Crystal record: V6TaMn (Cmmm)

This crystal was built from Nb6MoMn (I4/mmm) by rearranging the Mn and Mo atoms into a pattern of space group Cmmm, then replacing Nb by V, then replacing Mo by Ta.

How was it computed?
The geometry is from r2SCAN (VASP, 500 eV cutoff) under symmetry constraints. Values from PBEsol (VASP) and the machine-learned potential PET-OMat-S follow a separate relaxation.

Computing times, on virtual CPUs of a shared Intel Xeon server
Method | k-points | One run
r2SCAN (VASP) | 7×7×12 | not given
r2SCAN (GPAW) | 7×7×12 | 11 min on 8 CPUs
PBEsol (VASP) | 7×7×12 | not given
OFR2 (VASP) | 7×7×12 | not given
PET-OMat-S | n/a | under 1 s on 1 CPU
One run is the wall time to compute the 8-atom cell from scratch, at fixed geometry with those k-points, plus any analysis of its bands, orbitals and charges, which differs between methods.

The properties listed below are for a state with no moment on Mn. The formation energy's elemental references include antiferromagnetic fcc Mn. The density of states is a broadened average over interpolated bands, and can be 20% or more from the value at the Fermi level itself.

Where are the atoms?
The crystal is orthorhombic (Cmmm). Its primitive cell in extended XYZ format, in Å:
8
Lattice="-2.1531 -2.1531 5.9632 -2.1531 -2.1531 -5.9632 2.1042 -2.1042 0" pbc="T T T"
Mn -2.153 -2.153 0
Ta 0 0 0
V -2.153 -2.153 -2.998
V -2.153 -2.153 2.998
V -0.102 -2.206 1.496
V -2.1 -4.204 1.496
V -0.102 -2.206 -1.496
V -2.1 -4.204 -1.496

What does the calculation predict?
Property | Method and value
Formation energy (eV/atom) | r2SCAN gives 0.010, PBEsol gives −0.045, PET-OMat-S gives −0.038
Volume per atom (Å³) | r2SCAN gives 13.51, PBEsol gives 13.17, PET-OMat-S gives 13.68
Bulk modulus (GPa) | PET-OMat-S gives 182
Density of states at E_F (states/eV per atom) | r2SCAN gives 1.32, PBEsol gives 1.32

It has no band gap in r2SCAN, and the states at the Fermi level are mainly V d.

What is known of its stability?
At 0 K, PET-OMat-S finds no imaginary vibration in a supercell of 16 atoms.